Relaxed structures from a DFT study of interstitial Fe in Cu2O (Pn-3m)

They can include metastable forms and reference structures, such as a clean host or a free molecule. Learned potentials proposed many of the starting structures, and made any amorphous part.

A periodic cell (36 Cu, 1 Fe and 18 O atoms, charge +2, atomic moments summing to 4 μB), relaxed in r2SCAN:
55
Lattice="0 -4.2466 -8.4931 -8.4931 0 4.2466 -4.2466 8.4931 0" pbc="T T T"
O -3.225 1.085 -7.385
Cu -4.088 -1.72 -6.57
Cu -6.09 4.341 -6.481
Cu -2.149 -0.034 -6.403
Fe -4.33 -4.153 -6.335
Cu -6.405 0 -6.347
Cu -4.25 2.142 -6.293
O -1.127 -1.183 -5.403
O -5.3 -1.046 -5.334
O -9.634 3.227 -5.269
O -5.276 3.238 -5.245
Cu -6.308 -2.184 -4.31
Cu -2.161 -2.206 -4.276
Cu -8.528 0.028 -4.282
Cu -4.293 0.033 -4.251
Cu -2.167 2.132 -4.231
Cu -10.688 2.15 -4.201
Cu -6.407 2.186 -4.25
Cu -4.231 4.296 -4.166
Cu -8.615 4.11 -3.857
O -7.386 -3.225 -3.247
O -7.492 1.112 -3.228
O -3.241 1.087 -3.183
O -7.396 5.291 -3.093
Cu -8.492 -2.178 -2.217
Cu -6.455 0.002 -2.197
Cu -2.208 0.014 -2.114
Cu -8.545 2.124 -2.117
Cu -4.279 2.123 -2.083
Cu -10.612 4.226 -2.125
Cu -8.524 6.363 -2.119
Cu -4.326 6.389 -2.051
Cu -6.35 4.238 -2.013
O -5.403 -1.063 -1.137
O -5.316 3.139 -0.964
O -9.583 3.174 -1.032
O -5.425 7.445 -1.023
Cu -4.185 0.08 -0.332
Cu -8.595 -0.075 -0.105
Cu -6.414 2.056 0.04
Cu -2.129 2.144 -0.038
Cu -8.512 4.214 0.034
Cu -4.258 4.263 0.03
Cu -10.663 6.433 0.024
Cu -4.289 8.48 -0.003
Cu -6.472 6.387 0.051
O -7.578 0.997 0.988
O -3.186 1.042 1.013
O -7.49 5.29 1.11
O -11.692 5.392 1.138
Cu -8.573 2.116 2.042
Cu -6.797 -0.154 2.21
Cu -10.631 4.296 2.156
Cu -8.666 6.11 2.273
O -9.559 3.19 3.152

A periodic cell (36 Cu, 1 Fe and 18 O atoms, charge +2, atomic moments summing to 4 μB), relaxed in r2SCAN:
55
Lattice="0 -4.2466 -8.4931 -8.4931 0 4.2466 -4.2466 8.4931 0" pbc="T T T"
O -3.18 1.062 -7.407
Cu -4.368 -2.124 -6.433
Cu -2.129 -0.011 -6.36
Cu -4.245 2.128 -6.374
Cu -6.369 4.287 -6.372
O -5.447 -1.028 -5.416
O -1.045 -1.041 -5.302
O -9.571 3.173 -5.292
O -5.308 3.201 -5.346
Cu -2.114 -2.122 -4.284
Cu -4.346 -0.042 -4.311
Cu -6.378 2.161 -4.286
Cu -8.473 4.226 -4.271
Cu -4.253 4.235 -4.261
Cu -8.403 -4.179 -4.177
Cu -6.395 -2.082 -4.235
Cu -8.523 0.03 -4.228
Cu -2.166 2.026 -4.185
Cu -10.599 2.1 -4.222
O -3.278 0.954 -3.176
O -7.435 1.109 -3.223
O -7.415 5.305 -3.235
O -7.324 -3.173 -3.072
Cu -6.301 -0.09 -2.407
Cu -4.222 -2.142 -2.172
Cu -6.327 4.268 -2.191
Cu -4.153 6.41 -2.155
Cu -8.433 -2.105 -2.068
Cu -2.088 -0.007 -2.15
Cu -8.471 2.099 -2.073
Cu -4.278 2.078 -2.115
Cu -10.548 4.199 -2.022
O -5.301 -1.069 -1.112
O -5.277 3.243 -1.101
O -5.154 7.536 -1.101
O -9.539 3.088 -0.949
Cu -3.798 -0.149 -0.208
Cu -10.51 6.057 -0.158
Cu -6.272 6.477 -0.086
Cu -8.487 4.278 -0.01
Cu -4.221 4.285 -0.023
Fe -6.247 0.042 0.087
Cu -8.738 0.149 0.108
Cu -2.143 2.148 0.058
Cu -6.502 2.523 0.09
O -7.437 5.471 0.93
O -11.661 5.264 1.049
O -7.413 1.138 1.091
O -3.218 1.075 1.078
Cu -6.451 4.349 2.017
Cu -8.532 6.477 2.015
Cu -8.502 2.174 2.175
Cu -10.637 4.227 2.152
Cu -6.507 0.192 2.538
O -9.583 3.195 3.235

A periodic cell (36 Cu, 1 Fe and 18 O atoms, charge +1, atomic moments summing to 3 μB), relaxed in r2SCAN:
55
Lattice="0 -4.2466 -8.4931 -8.4931 0 4.2466 -4.2466 8.4931 0" pbc="T T T"
O -3.066 1.034 -7.327
Cu -6.368 0.04 -6.35
Cu -6.401 4.202 -6.351
Cu -4.263 -2.116 -6.349
Cu -2.055 -0.077 -6.256
Cu -4.176 2.109 -6.328
O -9.719 3.218 -5.421
O -5.327 -1.054 -5.319
O -5.316 3.147 -5.324
O -1.063 -1.191 -5.169
Cu -2.023 1.804 -4.367
Cu -6.429 -2.093 -4.294
Cu -10.639 2.122 -4.254
Cu -6.393 2.092 -4.298
Cu -8.633 4.204 -4.303
Cu -2.21 -2.231 -4.165
Cu -8.507 -0.042 -4.226
Cu -4.271 -0.045 -4.214
Cu -4.609 4.389 -4.118
O -7.484 -3.152 -3.249
O -3.195 1.002 -3.172
O -7.45 1.061 -3.22
O -7.588 5.207 -3.158
Cu -10.568 4.1 -2.489
Cu -6.352 0.055 -2.163
Cu -8.502 2.111 -2.165
Cu -4.184 2.172 -2.153
Cu -8.507 -2.184 -2.066
Cu -2.166 -0.042 -2.091
Cu -6.39 4.25 -2.135
Cu -8.579 6.34 -2.093
Cu -4.295 6.387 -2.092
O -5.294 -0.956 -1.08
O -9.571 3.172 -1.105
O -5.197 3.295 -1.104
O -5.359 7.409 -1.024
Cu -8.17 4.162 -0.166
Cu -6.325 2.257 -0.08
Cu -8.506 0.017 0.003
Cu -0.064 0.035 -0.029
Cu -4.235 0.07 -0.001
Fe -10.637 4.275 -0.024
Cu -4.153 4.296 0.046
Cu -2.125 2.108 0.07
Cu -6.397 6.384 0.074
Cu -10.728 6.743 0.11
O -7.464 1.225 0.936
O -3.193 1.065 1.125
O -7.46 5.326 1.111
O -11.695 5.374 1.071
Cu -6.473 0.099 2.011
Cu -8.546 2.187 2.075
Cu -8.597 6.391 2.087
Cu -10.734 4.397 2.441
O -9.592 3.16 3.233

A periodic cell (36 Cu, 1 Fe and 18 O atoms, charge +2, net moment 4 μB), relaxed in HSE06:
55
Lattice="0 -4.2466 -8.4931 -8.4931 0 4.2466 -4.2466 8.4931 0" pbc="T T T"
O -3.142 1.036 -7.479
Cu -1.902 0.029 -6.452
Cu -4.082 2.374 -6.477
Cu -4.345 0.01 -6.395
Cu -6.358 4.176 -6.37
Fe -4.39 -2.527 -6.198
O -9.55 3.202 -5.362
O -5.38 -1.162 -5.284
O -1.041 -1.093 -5.275
O -5.268 3.165 -5.305
Cu -2.157 -2.144 -4.271
Cu -8.529 -0.051 -4.254
Cu -2.135 2.019 -4.257
Cu -10.593 2.112 -4.317
Cu -6.326 2.058 -4.297
Cu -6.474 -2.199 -4.197
Cu -8.497 4.2 -4.249
Cu -4.235 4.231 -4.227
Cu -4.345 -0.186 -3.969
O -7.416 1.014 -3.254
O -7.454 5.276 -3.212
O -7.489 -3.279 -3.137
O -3.165 0.977 -3.145
Cu -6.39 -0.043 -2.159
Cu -8.482 2.053 -2.181
Cu -6.398 4.19 -2.162
Cu -8.509 -2.187 -2.078
Cu -2.121 -0.082 -2.077
Cu -4.249 2.055 -2.136
Cu -10.628 4.166 -2.115
Cu -8.517 6.311 -2.126
Cu -4.249 6.331 -2.114
O -5.339 -1.106 -1.1
O -9.574 3.058 -1.104
O -5.327 3.128 -1.112
O -5.329 7.329 -1.022
Cu -4.123 4.278 -0.301
Cu -4.262 -0.076 -0.03
Cu -8.477 -0.018 0.027
Cu -6.354 2.115 0.021
Cu -2.173 2.062 0.023
Cu -8.559 4.16 -0.046
Cu -10.629 6.338 -0.022
Cu -6.403 6.258 0.015
Cu -4.292 8.421 0.022
O -7.526 5.224 1.034
O -3.221 0.972 1.08
O -7.445 1.086 1.083
O -11.671 5.302 1.066
Cu -6.405 -0.002 2.106
Cu -8.566 2.083 2.149
Cu -10.633 4.217 2.117
Cu -8.537 6.34 2.071
Cu -6.742 4.055 2.222
O -9.626 3.139 3.212

A periodic cell (36 Cu, 1 Fe and 18 O atoms, charge +1, net moment 3 μB), relaxed in HSE06:
55
Lattice="0 -4.2466 -8.4931 -8.4931 0 4.2466 -4.2466 8.4931 0" pbc="T T T"
O -3.123 1.161 -7.522
Cu -4.026 -0.393 -6.805
Cu -1.8 0.27 -6.396
Cu -4.211 2.173 -6.397
Cu -6.407 4.166 -6.281
Cu -6.456 -0.213 -6.209
Fe -4.51 -2.481 -6.083
O -9.485 3.159 -5.452
O -5.307 3.106 -5.258
O -1.048 -0.988 -5.246
O -5.572 -1.369 -5.031
Cu -10.54 2.143 -4.376
Cu -2.153 -2.106 -4.257
Cu -4.381 -0.171 -4.207
Cu -8.584 -0.097 -4.241
Cu -6.388 2.025 -4.243
Cu -8.481 4.103 -4.214
Cu -4.229 4.205 -4.235
Cu -6.661 -2.409 -4.006
O -3.254 1.025 -3.353
O -7.489 0.972 -3.214
O -7.447 5.253 -3.215
O -11.956 5.021 -2.97
Cu -2.217 -0.017 -2.252
Cu -4.26 6.41 -2.27
Cu -4.263 2.071 -2.228
Cu -6.366 4.187 -2.187
Cu -6.399 -0.044 -2.136
Cu -8.418 2.125 -2.122
Cu -8.485 6.311 -2.133
Cu -8.615 -2.206 -1.998
Cu -10.651 4.138 -2.021
O -5.397 7.399 -1.212
O -5.281 -1.076 -1.11
O -5.268 3.157 -1.144
O -9.443 3.184 -1.022
Cu -4.168 4.558 -0.522
Cu -6.321 6.296 -0.057
Cu -4.272 -0.041 0.019
Cu -8.462 0.064 0.046
Cu -10.586 2.111 -0.042
Cu -6.312 2.165 0.023
Cu -8.368 4.218 0.049
Cu -10.572 6.358 -0.041
Cu -4.426 8.375 -0.004
Cu -2.317 2.116 0.144
O -11.63 5.305 1.023
O -7.43 1.143 1.114
O -7.25 5.217 1.113
O -3.313 0.977 1.224
Cu -6.449 -0.08 2.077
Cu -10.617 4.206 2.097
Cu -8.387 6.29 2.071
Cu -8.6 2.082 2.191
O -9.718 3.092 3.257

A periodic cell (36 Cu, 1 Fe and 18 O atoms, net moment 4 μB), relaxed in HSE06:
55
Lattice="0 -4.2466 -8.4931 -8.4931 0 4.2466 -4.2466 8.4931 0" pbc="T T T"
Cu -0.299 -4.116 -8.37
O -3.158 0.942 -7.407
Cu -4.126 2.137 -6.404
Cu -6.339 4.231 -6.392
Cu -4.307 -2.172 -6.345
Cu -2.136 -0.083 -6.309
O -5.293 -0.98 -5.352
O -9.578 3.155 -5.361
O -5.131 3.277 -5.367
O -1.091 -1.115 -5.228
Cu -10.521 1.781 -4.377
Cu -6.276 2.236 -4.356
Cu -8.07 4.123 -4.448
Cu -8.484 0.014 -4.251
Cu -4.241 0.051 -4.277
Cu -2.174 -2.119 -4.153
Cu -2.099 2.086 -4.182
Fe -10.551 4.27 -4.216
Cu -4.12 4.269 -4.184
Cu -6.472 -1.735 -4.12
O -7.449 1.238 -3.334
O -3.2 1.048 -3.155
O -7.401 -3.136 -3.144
O -7.502 5.341 -3.111
Cu -6.475 0.133 -2.224
Cu -8.512 2.208 -2.182
Cu -8.525 -2.126 -2.075
Cu -4.387 -2.088 -2.136
Cu -2.143 -0.034 -2.132
Cu -4.246 2.134 -2.136
Cu -6.378 4.306 -2.115
Cu -4.149 6.361 -2.084
Cu -10.67 4.415 -1.737
O -5.485 -0.989 -1.146
O -5.295 3.219 -1.119
O -5.286 7.427 -1.112
O -9.531 3.144 -0.973
Cu -4.364 -0.009 -0.06
Cu -6.385 2.173 -0.088
Cu -6.342 6.367 -0.073
Cu -8.529 0.026 -0.022
Cu -8.451 4.217 0.03
Cu -4.236 4.19 0.007
Cu -10.639 6.388 0.014
Cu -2.174 2.019 0.08
O -7.447 1.12 0.955
O -7.392 5.338 1.008
O -3.294 0.958 1.089
O -11.537 5.267 1.177
Cu -6.338 -0.121 1.791
Cu -6.322 4.297 2.054
Cu -8.412 6.391 2.103
Cu -8.463 2.076 2.151
Cu -10.521 4.142 2.226
O -9.514 3.043 3.313

A periodic cell (36 Cu, 1 Fe and 18 O atoms, charge +2, net moment 4 μB), relaxed in DD-RSH-CAM:
55
Lattice="0 -4.2466 -8.4931 -8.4931 0 4.2466 -4.2466 8.4931 0" pbc="T T T"
O -3.232 1.014 -7.431
Cu -2.217 -0.065 -6.352
Cu -4.256 2.097 -6.322
Cu -6.394 4.209 -6.276
Fe -4.351 -2.248 -6.168
Cu -6.617 -0.136 -6.09
O -1.132 -1.081 -5.287
O -9.581 3.165 -5.264
O -5.342 3.109 -5.246
O -5.466 -1.189 -5.073
Cu -2.157 -2.165 -4.212
Cu -8.584 -0.084 -4.208
Cu -4.28 -0.074 -4.166
Cu -10.656 2.093 -4.222
Cu -6.421 2.063 -4.189
Cu -2.091 2.057 -4.244
Cu -8.515 4.19 -4.175
Cu -4.254 4.217 -4.244
Cu -6.508 -2.305 -4.056
O -7.492 0.967 -3.169
O -3.173 1.02 -3.185
O -7.588 -3.372 -3.053
O -7.428 5.247 -3.14
Cu -4.227 6.41 -2.245
Cu -8.593 -2.211 -2.06
Cu -2.131 -0.08 -2.135
Cu -6.382 -0.021 -2.088
Cu -4.248 2.041 -2.11
Cu -8.5 2.051 -2.098
Cu -10.646 4.132 -2.064
Cu -6.356 4.181 -2.09
Cu -8.46 6.34 -2.081
O -5.231 -1.022 -1.064
O -5.345 7.302 -1.093
O -9.504 3.139 -1.023
O -5.262 3.14 -1.023
Cu -3.64 4.385 -1.022
Cu -8.508 -0.021 -0.012
Cu -2.184 2.14 0.029
Cu -8.422 4.198 0.019
Cu -10.566 6.412 -0.042
Cu -4.328 8.352 0.022
Cu -4.229 0.017 0.061
Cu -6.308 2.104 0.076
Cu -6.365 6.258 0.055
Cu -4.857 4.108 0.907
O -11.621 5.319 0.985
O -7.414 1.019 1.063
O -3.196 1.077 1.168
O -7.439 5.238 1.187
Cu -10.334 4.205 1.811
Cu -8.525 2.023 2.138
Cu -6.383 -0.037 2.156
Cu -8.501 6.358 2.178
O -9.593 3.113 3.151

A periodic cell (36 Cu, 1 Fe and 18 O atoms, net moment 4 μB), relaxed in DD-RSH-CAM:
55
Lattice="0 -4.2466 -8.4931 -8.4931 0 4.2466 -4.2466 8.4931 0" pbc="T T T"
O -3.184 0.938 -7.396
Cu -4.285 -2.162 -6.358
Cu -4.152 2.135 -6.4
Cu -6.334 4.236 -6.395
Cu -2.144 -0.077 -6.312
O -5.27 -0.973 -5.367
O -9.573 3.146 -5.365
O -5.177 3.254 -5.358
O -1.093 -1.094 -5.23
Cu -10.532 1.758 -4.383
Cu -8.026 4.106 -4.443
Cu -8.488 0.015 -4.253
Cu -4.239 0.05 -4.272
Cu -6.276 2.183 -4.333
Cu -2.102 2.079 -4.18
Fe -10.54 4.273 -4.209
Cu -4.166 4.262 -4.189
Cu -2.161 -2.105 -4.147
Cu -6.467 -1.707 -4.12
O -7.442 1.191 -3.304
O -3.206 1.052 -3.152
O -7.405 -3.128 -3.14
O -7.479 5.355 -3.099
Cu -6.452 0.12 -2.181
Cu -8.512 2.184 -2.173
Cu -8.518 -2.109 -2.071
Cu -4.364 -2.085 -2.121
Cu -2.146 -0.031 -2.136
Cu -4.248 2.132 -2.134
Cu -6.373 4.303 -2.109
Cu -4.168 6.359 -2.1
Cu -10.685 4.402 -1.706
O -5.457 -0.997 -1.111
O -5.292 3.213 -1.119
O -5.303 7.416 -1.124
O -9.521 3.123 -0.963
Cu -4.324 -0.003 -0.051
Cu -6.384 2.176 -0.084
Cu -6.35 6.358 -0.08
Cu -8.53 0.038 -0.025
Cu -8.453 4.209 0.029
Cu -4.239 4.188 0.004
Cu -10.634 6.389 0.018
Cu -0.327 0.142 0.115
Cu -2.172 2.064 0.057
O -7.46 1.137 0.951
O -7.388 5.32 1.002
O -3.252 0.98 1.079
O -11.564 5.275 1.141
Cu -6.329 -0.111 1.77
Cu -8.465 2.094 2.147
Cu -6.316 4.297 2.056
Cu -8.431 6.369 2.087
Cu -10.542 4.154 2.182
O -9.523 3.085 3.283

A periodic cell (36 Cu and 18 O atoms), relaxed in HSE06:
54
Lattice="0 -4.2466 -8.4931 -8.4931 0 4.2466 -4.2466 8.4931 0" pbc="T T T"
O -3.153 1.069 -7.46
Cu -4.243 -2.117 -6.371
Cu -2.109 0.005 -6.385
Cu -4.216 2.128 -6.395
Cu -6.353 4.248 -6.375
O -1.051 -1.053 -5.317
O -5.301 -1.048 -5.314
O -9.531 3.203 -5.338
O -5.275 3.186 -5.331
Cu -6.361 -2.111 -4.254
Cu -2.11 -2.114 -4.252
Cu -8.486 0 -4.26
Cu -10.586 2.133 -4.275
Cu -6.341 2.128 -4.27
Cu -8.473 4.26 -4.266
Cu -4.227 4.255 -4.26
Cu -4.232 0.005 -4.25
Cu -12.729 4.245 -4.241
O -7.419 -3.176 -3.191
O -7.409 1.068 -3.213
O -3.164 1.06 -3.185
O -7.417 5.316 -3.191
Cu -8.479 2.119 -2.151
Cu -8.48 -2.115 -2.128
Cu -4.236 -2.117 -2.134
Cu -6.354 0.006 -2.145
Cu -2.108 -0.004 -2.121
Cu -4.233 2.122 -2.132
Cu -10.613 4.238 -2.141
Cu -6.356 4.249 -2.136
Cu -4.236 6.37 -2.12
O -5.302 -1.057 -1.076
O -9.55 3.17 -1.089
O -5.294 3.187 -1.075
O -5.298 7.427 -1.056
Cu -8.484 0.012 -0.006
Cu -4.242 0.002 -0.006
Cu -10.602 2.114 -0.014
Cu -6.361 2.135 -0.01
Cu -2.129 2.12 0.004
Cu -8.492 4.233 -0.023
Cu -4.229 4.25 -0.015
Cu -10.608 6.378 -0.009
Cu -6.366 6.359 -0.007
O -7.433 5.294 1.044
O -7.426 1.082 1.056
O -3.185 1.058 1.069
O -11.667 5.318 1.058
Cu -6.355 0.022 2.107
Cu -8.492 2.134 2.121
Cu -10.618 4.248 2.124
Cu -6.367 4.246 2.111
Cu -8.48 6.372 2.102
O -9.563 3.181 3.186

A periodic cell (36 Cu and 18 O atoms), relaxed in DD-RSH-CAM:
54
Lattice="0 -4.2466 -8.4931 -8.4931 0 4.2466 -4.2466 8.4931 0" pbc="T T T"
O -3.151 1.07 -7.492
Cu -4.221 -2.131 -6.417
Cu -2.106 0.004 -6.419
Cu -4.222 2.116 -6.427
Cu -6.344 4.241 -6.412
O -5.287 -1.072 -5.359
O -9.509 3.188 -5.353
O -5.283 3.17 -5.36
O -1.053 -1.061 -5.349
Cu -6.347 -2.12 -4.286
Cu -2.11 -2.121 -4.283
Cu -8.462 0.004 -4.281
Cu -4.234 -0.006 -4.292
Cu -10.572 2.134 -4.29
Cu -6.344 2.118 -4.288
Cu -4.234 4.226 -4.276
Cu -8.461 4.252 -4.279
O -7.406 -3.178 -3.211
O -7.406 1.07 -3.214
O -3.187 1.062 -3.222
O -7.412 5.318 -3.209
Cu -8.472 -2.116 -2.155
Cu -6.361 -0.009 -2.151
Cu -2.119 0.009 -2.16
Cu -8.477 2.129 -2.154
Cu -4.257 2.11 -2.157
Cu -6.364 4.24 -2.152
Cu -4.242 -2.126 -2.148
Cu -10.594 4.253 -2.148
Cu -4.242 6.361 -2.14
O -5.318 -1.084 -1.083
O -9.543 3.183 -1.086
O -5.309 3.174 -1.089
O -5.289 7.453 -1.102
Cu -4.218 4.253 -0.066
Cu -8.483 -0.009 -0.032
Cu -4.238 -0.01 -0.034
Cu -10.613 2.125 -0.031
Cu -6.359 2.108 -0.024
Cu -2.095 2.12 -0.037
Cu -8.473 4.248 -0.034
Cu -10.62 6.343 -0.012
Cu -6.346 6.385 -0.046
O -7.419 1.045 1.037
O -3.159 1.056 1.018
O -7.398 5.311 1.011
O -11.683 5.282 1.057
Cu -6.342 -0.009 2.087
Cu -8.473 2.12 2.091
Cu -10.644 4.231 2.144
Cu -6.343 4.243 2.075
Cu -8.453 6.368 2.079
O -9.529 3.187 3.153
Cu -8.469 0.015 4.212

A periodic cell (36 Cu, 1 Fe and 18 O atoms, charge +2, net moment 4 μB), relaxed in DD-RSH-CAM:
55
Lattice="0 -4.2466 -8.4931 -8.4931 0 4.2466 -4.2466 8.4931 0" pbc="T T T"
O -3.149 1.039 -7.471
Cu -1.91 0.021 -6.459
Cu -4.09 2.376 -6.473
Cu -4.352 0.025 -6.384
Cu -6.359 4.176 -6.364
Fe -4.386 -2.511 -6.22
O -9.551 3.207 -5.363
O -5.378 -1.164 -5.284
O -1.048 -1.094 -5.279
O -5.275 3.169 -5.299
Cu -2.145 -2.156 -4.271
Cu -8.528 -0.051 -4.252
Cu -2.137 2.033 -4.251
Cu -10.586 2.104 -4.313
Cu -6.332 2.067 -4.288
Cu -8.475 4.188 -4.253
Cu -6.48 -2.19 -4.184
Cu -4.242 4.233 -4.223
Cu -4.357 -0.175 -3.958
O -7.417 1.012 -3.248
O -7.454 5.278 -3.21
O -7.495 -3.287 -3.132
O -3.161 0.987 -3.141
Cu -8.476 2.055 -2.176
Cu -6.39 4.188 -2.17
Cu -8.511 -2.19 -2.078
Cu -2.123 -0.072 -2.066
Cu -6.396 -0.044 -2.146
Cu -4.249 2.057 -2.137
Cu -10.626 4.177 -2.102
Cu -8.518 6.303 -2.129
Cu -4.253 6.334 -2.12
O -5.34 -1.12 -1.104
O -9.569 3.057 -1.111
O -5.325 3.125 -1.109
O -5.322 7.326 -1.027
Cu -4.121 4.277 -0.294
Cu -4.269 -0.084 -0.037
Cu -8.47 -0.026 0.017
Cu -6.359 2.102 -0.001
Cu -2.167 2.063 0.014
Cu -8.57 4.168 -0.043
Cu -10.634 6.337 -0.017
Cu -6.407 6.274 0.017
Cu -4.303 8.429 0.022
O -7.526 5.232 1.025
O -3.21 0.957 1.063
O -7.446 1.083 1.08
O -11.673 5.298 1.073
Cu -6.4 -0.016 2.086
Cu -8.559 2.078 2.145
Cu -10.628 4.21 2.114
Cu -8.535 6.335 2.075
Cu -6.738 4.064 2.229
O -9.612 3.136 3.205

A periodic cell (36 Cu, 1 Fe and 18 O atoms, charge +1, net moment 3 μB), relaxed in DD-RSH-CAM:
55
Lattice="0 -4.2466 -8.4931 -8.4931 0 4.2466 -4.2466 8.4931 0" pbc="T T T"
O -3.083 1.2 -7.517
Cu -4.21 -0.269 -6.806
Cu -1.89 0.177 -6.442
Cu -4.171 2.218 -6.405
Cu -6.381 4.154 -6.346
Cu -6.517 -0.209 -6.17
Fe -4.43 -2.492 -6.101
O -9.468 3.21 -5.45
O -1.082 -1.009 -5.276
O -5.301 3.118 -5.28
O -5.535 -1.335 -5.061
Cu -10.514 2.167 -4.386
Cu -2.165 -2.113 -4.272
Cu -8.552 -0.058 -4.242
Cu -4.381 -0.132 -4.158
Cu -6.363 2.038 -4.247
Cu -2.126 2.092 -4.25
Cu -8.44 4.124 -4.217
Cu -4.257 4.212 -4.225
Cu -6.638 -2.335 -4.019
O -7.458 0.996 -3.203
O -3.233 1.016 -3.247
O -7.435 5.278 -3.203
O -11.91 5.072 -2.991
Cu -2.197 -0.039 -2.159
Cu -4.265 2.075 -2.174
Cu -6.364 4.182 -2.195
Cu -4.271 6.411 -2.23
Cu -6.397 -0.049 -2.122
Cu -8.452 2.098 -2.124
Cu -8.5 6.3 -2.122
Cu -8.604 -2.198 -2.016
Cu -10.66 4.152 -2.013
O -5.309 -1.112 -1.095
O -5.293 3.153 -1.126
O -5.39 7.356 -1.129
O -9.494 3.135 -1.033
Cu -4.085 4.534 -0.571
Cu -4.253 -0.074 -0.011
Cu -8.48 0.019 0.017
Cu -6.329 2.113 -0.005
Cu -8.44 4.178 0.048
Cu -10.608 6.337 -0.027
Cu -6.331 6.255 0.014
Cu -4.401 8.382 0.024
Cu -2.25 2.106 0.067
O -11.665 5.302 1.047
O -3.258 0.968 1.14
O -7.453 1.101 1.076
O -7.327 5.171 1.127
Cu -6.425 -0.066 2.047
Cu -10.594 4.225 2.087
Cu -8.415 6.301 2.076
Cu -8.579 2.078 2.156
O -9.65 3.13 3.221
